Relaxed structures: Ga5AlAs5Sb

One point defect at a time was put into Ga5AlAs5Sb: H interstitial; Li interstitial. The perfect cell has 36 atoms. Its lattice was held, and the atoms relaxed.

Ga5AlAs5Sb (Cm), relaxed in r2SCAN:
{"group": "Cm", "cell": {"a": 7.037, "b": 12.195, "c": 7.039, "beta": 109.41}, "sites": [["Al", "2a", 0.3386, 0, 0.019], ["As", "2a", 0.2083, 0.5, 0.1241], ["As", "4b", 0.208, 0.3345, 0.6247], ["As", "4b", 0.2082, 0.1694, 0.1252], ["Ga", "2a", 0.3177, 0.5, 0.4937], ["Ga", "4b", 0.3331, 0.3337, 0.9986], ["Ga", "4b", 0.3389, 0.1761, 0.4957], ["Sb", "2a", 0.209, 0, 0.6248]]}

Ga5AlAs5Sb (Cm), relaxed in PBEsol:
{"group": "Cm", "cell": {"a": 7.025, "b": 12.175, "c": 7.025, "beta": 109.41}, "sites": [["Al", "2a", 0.3386, 0, 0.0192], ["As", "2a", 0.2088, 0.5, 0.1239], ["As", "4b", 0.2079, 0.1696, 0.1252], ["As", "4b", 0.208, 0.3346, 0.6249], ["Ga", "2a", 0.3177, 0.5, 0.4935], ["Ga", "4b", 0.3331, 0.3338, 0.9984], ["Ga", "4b", 0.339, 0.1762, 0.4958], ["Sb", "2a", 0.2091, 0, 0.6246]]}

A neutral H interstitial in Ga5AlAs5Sb (Cm), 36-atom cell, relaxed in r2SCAN:
37
Lattice="-1.1761 -6.0975 -6.6393 -1.1761 6.0975 -6.6393 9.3802 0 -6.6343" pbc="T T T"
Sb 4.686 0.016 -17.424
Ga 7.127 0.001 -16.553
As 0.242 0.44 -14.279
As 7.036 -4.034 -14.072
As 3.537 -2.03 -14.139
As 7.042 0.018 -14.102
As 3.547 2.121 -14.128
As 6.981 4.016 -14.111
Al 2.465 0.065 -13.41
Ga 5.87 -2.008 -13.273
Ga 5.85 2.031 -13.265
As 2.385 -4.011 -10.852
As 5.881 -1.992 -10.795
Sb 2.334 0.029 -10.798
As -1.165 2.018 -10.794
As 5.869 2.026 -10.785
As 2.357 4.102 -10.791
As -1.191 -2.053 -10.722
Ga 4.662 -3.922 -9.944
Ga 8.171 -2.151 -9.929
Ga 1.13 -2.129 -9.944
Ga 4.785 0.013 -9.919
Ga 8.144 2.125 -9.876
Ga 1.119 2.178 -9.936
Ga 4.655 3.967 -9.946
As 1.194 -2.002 -7.488
As 4.701 0.031 -7.471
As 1.191 2.025 -7.483
H 0.62 5.176 -7.121
Al 0.009 0.014 -6.763
Al 7.045 0.003 -6.749
Ga 3.54 2.075 -6.666
Ga -0.007 -3.944 -6.623
Ga 3.529 -1.992 -6.633
Ga -0.169 3.792 -6.51
Sb 0.003 0.007 -4.139
Ga 2.488 0.079 -3.397

A neutral H interstitial in Ga5AlAs5Sb (Cm), 36-atom cell, relaxed in PBEsol:
37
Lattice="-1.1746 -6.0875 -6.6267 -1.1746 6.0875 -6.6267 9.3627 0 -6.6207" pbc="T T T"
Sb 4.674 0.018 -17.388
Ga 7.11 0.006 -16.519
As 0.231 0.441 -14.248
As 3.531 -2.031 -14.113
As 7.024 0.019 -14.074
As 3.54 2.119 -14.099
As 6.968 4.015 -14.086
As 7.016 -4.02 -14.046
Al 2.463 0.059 -13.379
Ga 5.855 -2 -13.246
Ga 5.84 2.027 -13.239
As 2.383 -4.007 -10.828
As 5.87 -1.985 -10.776
Sb 2.331 0.03 -10.77
As -1.164 2.016 -10.771
As 5.86 2.023 -10.768
As 2.354 4.096 -10.774
As -1.185 -2.04 -10.701
Ga 4.654 -3.912 -9.922
Ga 1.131 -2.129 -9.925
Ga 8.156 -2.144 -9.913
Ga 4.778 0.015 -9.898
Ga 8.128 2.128 -9.859
Ga 1.117 2.177 -9.92
Ga 4.646 3.959 -9.929
As 1.191 -2.008 -7.474
As 4.688 0.027 -7.455
As 1.199 2.019 -7.471
H 0.634 5.161 -7.12
Al 0.007 0.012 -6.754
Al 7.03 0.007 -6.735
Ga -0.023 -3.935 -6.603
Ga 3.519 -1.991 -6.62
Ga 3.539 2.068 -6.649
Ga -0.177 3.76 -6.49
Sb -0.001 0.012 -4.134
Ga 2.479 0.075 -3.394

A neutral Li interstitial in Ga5AlAs5Sb (Cm), 36-atom cell, relaxed in r2SCAN:
37
Lattice="-1.1761 -6.0975 -6.6393 -1.1761 6.0975 -6.6393 9.3802 0 -6.6343" pbc="T T T"
Sb 4.688 -0.034 -17.478
Ga 7.129 -0.029 -16.591
As 7.025 -4.064 -14.152
As 3.501 -2.09 -14.187
As -0.026 -0.023 -14.13
As 7.026 -0.011 -14.142
As 3.504 2.046 -14.122
As 7.015 4.008 -14.132
Al 2.321 -0.008 -13.453
Ga 5.888 -2.049 -13.339
Ga 5.844 2.003 -13.303
Li 3.54 -2.128 -11.681
As 2.321 -4.135 -10.824
As 5.891 -2.051 -10.819
As -1.186 -2.045 -10.834
Sb 2.283 0.048 -10.806
As -1.201 1.994 -10.845
As 5.861 1.989 -10.835
As 2.331 4.063 -10.845
Ga 1.09 -2.169 -9.961
Ga 4.777 -0.012 -9.951
Ga 8.146 2.129 -9.966
Ga 4.626 3.921 -10.026
Ga 4.653 -4.021 -9.928
Ga 8.192 -2.167 -9.942
Ga 1.056 2.198 -9.944
As 1.155 -2.091 -7.509
As 4.678 -0.039 -7.505
As 1.137 2.05 -7.5
Al -0.009 -0.029 -6.815
Al 7.028 -0.021 -6.812
Ga -0.024 -4.088 -6.678
Ga 3.484 -2.051 -6.677
Ga 3.473 1.965 -6.705
Ga -0.031 4.054 -6.658
Sb -0.022 -0.013 -4.204
Ga 2.405 -0.057 -3.295

A neutral Li interstitial in Ga5AlAs5Sb (Cm), 36-atom cell, relaxed in PBEsol:
37
Lattice="-1.1746 -6.0875 -6.6267 -1.1746 6.0875 -6.6267 9.3627 0 -6.6207" pbc="T T T"
Sb 4.679 -0.033 -17.446
Ga 7.115 -0.031 -16.554
As 3.498 -2.091 -14.166
As 7.013 -4.055 -14.123
As -0.03 -0.023 -14.097
As 7.007 -0.011 -14.111
As 3.497 2.045 -14.095
As 7.002 3.998 -14.102
Al 2.32 -0.012 -13.427
Ga 5.873 -2.046 -13.308
Ga 5.831 1.999 -13.276
Li 3.527 -2.118 -11.654
As 2.314 -4.135 -10.804
As -1.184 -2.041 -10.813
As 5.883 -2.049 -10.797
Sb 2.271 0.057 -10.782
As -1.202 1.988 -10.827
As 5.85 1.98 -10.814
As 2.326 4.059 -10.827
Ga 4.619 3.913 -10.013
Ga 4.642 -4.012 -9.912
Ga 1.093 -2.166 -9.947
Ga 8.182 -2.163 -9.92
Ga 4.763 -0.018 -9.933
Ga 8.131 2.128 -9.945
Ga 1.048 2.205 -9.92
As 1.154 -2.092 -7.499
As 4.665 -0.039 -7.49
As 1.137 2.05 -7.48
Al -0.007 -0.031 -6.807
Al 7.015 -0.021 -6.802
Ga -0.023 -4.082 -6.665
Ga 3.477 -2.047 -6.666
Ga 3.471 1.965 -6.689
Ga -0.033 4.049 -6.644
Sb -0.024 -0.011 -4.198
Ga 2.397 -0.061 -3.283
